Relaxed structures from a DFT study of S on O's site in SnO2 (P42/mnm)

They can include metastable forms and reference structures, such as a clean host or a free molecule. Learned potentials proposed many of the starting structures, and made any amorphous part.

A periodic cell (O47SSn24, charge +1, net moment 1 μB), relaxed in HSE06:
72
Lattice="9.5187 0 0 0 9.5187 0 0 0 9.6027" pbc="T T T"
S 1.453 1.325 -0.001
O 6.23 1.449 -0.001
O 3.339 3.349 -0.001
O 8.092 3.276 -0.001
Sn -0.001 4.768 -0.001
Sn 4.772 4.771 -0.001
O 6.189 6.178 -0.001
O 7.905 7.915 -0.001
O 3.265 8.104 -0.001
Sn 9.255 9.266 -0.001
O 8.543 0.86 1.589
O 3.882 0.972 1.605
Sn 7.133 2.378 1.605
O 5.671 3.832 1.616
O 0.964 3.861 1.601
O 3.84 5.677 1.615
O 8.58 5.661 1.603
Sn 2.375 7.129 1.607
Sn 7.072 7.067 1.64
O 0.843 8.52 1.594
O 5.659 8.57 1.603
Sn 2.544 2.548 1.725
Sn 0.009 0.004 3.195
O 1.482 1.475 3.174
O 6.221 1.456 3.207
O 8.085 3.282 3.19
Sn 0.001 4.761 3.207
Sn 4.793 4.791 3.225
O 1.465 6.208 3.209
O 6.225 6.217 3.244
O 3.279 8.086 3.188
O 8.054 8.06 3.176
Sn 4.766 9.517 3.208
O 3.349 3.353 3.318
O 3.831 0.917 4.8
O 8.616 0.922 4.801
Sn 2.331 2.327 4.8
Sn 7.152 2.377 4.8
O 0.915 3.824 4.801
O 5.731 3.864 4.8
O 3.871 5.732 4.801
O 8.598 5.684 4.8
Sn 2.381 7.148 4.801
Sn 7.186 7.183 4.8
O 0.923 8.608 4.801
O 5.684 8.591 4.801
O 3.351 3.352 6.282
Sn 0.009 0.004 6.407
O 1.482 1.475 6.427
O 6.221 1.457 6.394
O 8.086 3.281 6.411
Sn 0 4.762 6.394
Sn 4.794 4.791 6.376
O 1.464 6.208 6.392
O 6.226 6.217 6.357
O 3.28 8.086 6.412
O 8.055 8.059 6.424
Sn 4.765 9.517 6.393
Sn 2.545 2.548 7.876
O 8.543 0.86 8.011
O 3.881 0.971 7.995
Sn 7.133 2.378 7.996
O 5.672 3.833 7.985
O 0.965 3.861 8
O 3.839 5.677 7.986
O 8.58 5.661 7.998
Sn 2.375 7.129 7.994
Sn 7.072 7.067 7.961
O 0.843 8.52 8.008
O 5.66 8.57 7.998
O 1.459 6.216 9.602
Sn 4.778 9.516 9.601

A periodic cell (O47SSn24, charge +1, net moment 1 μB), relaxed in DD-RSH-CAM:
72
Lattice="9.5187 0 0 0 9.5187 0 0 0 9.6027" pbc="T T T"
O 6.228 1.452 -0.001
O 8.093 3.27 -0.001
Sn 0 4.768 -0.001
Sn 4.771 4.771 -0.001
O 6.187 6.178 -0.001
O 7.896 7.908 -0.001
O 3.264 8.099 0
Sn 9.238 9.253 -0.001
Sn 4.777 9.512 0
O 8.538 0.852 1.588
O 3.882 0.972 1.608
Sn 7.131 2.377 1.606
O 5.671 3.835 1.616
O 0.968 3.865 1.601
O 3.842 5.674 1.616
O 8.583 5.658 1.602
Sn 2.377 7.129 1.606
Sn 7.071 7.065 1.64
O 0.84 8.521 1.594
O 5.661 8.574 1.603
Sn 2.551 2.557 1.737
Sn 0.005 0 3.193
O 1.485 1.483 3.18
O 6.224 1.458 3.209
O 8.083 3.281 3.19
Sn 0.002 4.762 3.207
Sn 4.797 4.794 3.226
O 1.465 6.212 3.209
O 6.226 6.219 3.241
O 3.281 8.08 3.19
O 8.05 8.052 3.18
Sn 4.765 9.517 3.207
O 3.354 3.357 3.32
O 3.836 0.916 4.8
O 8.616 0.916 4.801
Sn 2.336 2.333 4.8
Sn 7.152 2.378 4.801
O 0.916 3.831 4.801
O 5.73 3.867 4.8
O 3.874 5.729 4.801
O 8.598 5.681 4.8
Sn 2.382 7.147 4.801
Sn 7.181 7.178 4.801
O 0.92 8.61 4.801
O 5.683 8.596 4.801
O 3.356 3.356 6.28
Sn 0.006 0 6.408
O 1.485 1.484 6.42
O 6.221 1.46 6.393
O 8.084 3.28 6.411
Sn 0 4.764 6.394
Sn 4.798 4.794 6.375
O 1.465 6.213 6.392
O 6.226 6.218 6.36
O 3.282 8.079 6.411
O 8.052 8.051 6.421
Sn 4.764 9.518 6.395
Sn 2.551 2.559 7.862
O 8.536 0.85 8.012
O 3.878 0.97 7.995
Sn 7.131 2.377 7.995
O 5.671 3.836 7.985
O 0.968 3.866 7.999
O 3.842 5.674 7.985
O 8.582 5.658 7.999
Sn 2.377 7.129 7.995
Sn 7.071 7.066 7.961
O 0.841 8.522 8.008
O 5.661 8.575 7.998
S 1.456 1.335 9.601
O 3.337 3.347 9.602
O 1.459 6.219 9.602

A periodic cell (O47SSn24, charge +6), relaxed in r2SCAN:
72
Lattice="9.5187 0 0 0 9.5187 0 0 0 9.6027" pbc="T T T"
O 8.689 1.03 1.227
O 0.941 3.789 1.541
O 8.61 5.72 1.52
O 3.792 0.919 1.578
O 5.66 3.841 1.574
O 3.82 5.557 1.597
Sn 6.99 7.082 1.618
O 5.62 8.598 1.595
O 1.101 8.662 1.624
Sn 6.913 2.33 1.685
Sn 2.524 2.487 1.731
Sn 2.588 7.113 1.685
O 1.407 1.483 3.12
O 8.089 3.222 3.093
O 1.457 6.184 3.134
O 8.088 8.117 3.08
Sn 4.815 4.752 3.245
Sn 9.496 4.756 3.182
O 6.248 6.199 3.24
Sn 0.093 9.454 3.229
Sn 4.732 9.488 3.232
O 6.254 1.348 3.251
O 3.359 3.321 3.292
O 3.339 8.026 3.271
O 3.778 0.908 4.791
O 8.674 0.904 4.791
Sn 2.33 2.359 4.789
Sn 7.229 2.36 4.79
O 0.86 3.797 4.789
O 5.782 3.8 4.789
O 3.861 5.663 4.789
O 8.606 5.704 4.79
Sn 2.355 7.023 4.791
Sn 7.205 7.208 4.79
O 0.972 8.535 4.793
O 5.725 8.593 4.79
O 6.255 1.346 6.329
O 3.359 3.321 6.286
Sn 4.816 4.752 6.332
O 6.248 6.199 6.34
O 3.339 8.024 6.312
Sn 4.732 9.487 6.349
Sn 9.497 4.756 6.397
O 1.458 6.182 6.448
Sn 0.091 9.456 6.358
O 1.407 1.484 6.458
O 8.089 3.223 6.486
O 8.088 8.115 6.502
Sn 2.526 2.486 7.847
Sn 6.913 2.329 7.895
Sn 2.588 7.112 7.898
O 3.796 0.919 8.003
O 0.942 3.787 8.04
O 5.66 3.841 8.005
O 3.821 5.557 7.981
Sn 6.991 7.08 7.963
O 5.62 8.596 7.986
O 1.1 8.661 7.96
O 8.609 5.716 8.06
O 8.692 1.034 8.347
O 6.187 1.49 9.592
S 9.282 1.702 9.591
O 8.348 3.011 9.592
O 3.228 3.213 9.591
Sn 4.729 4.724 9.59
Sn 0.088 4.805 9.591
O 6.15 6.171 9.592
O 1.375 6.418 9.593
O 3.306 8.018 9.592
Sn 0.197 8.107 9.594
O 7.811 8.119 9.592
Sn 4.728 9.499 9.592
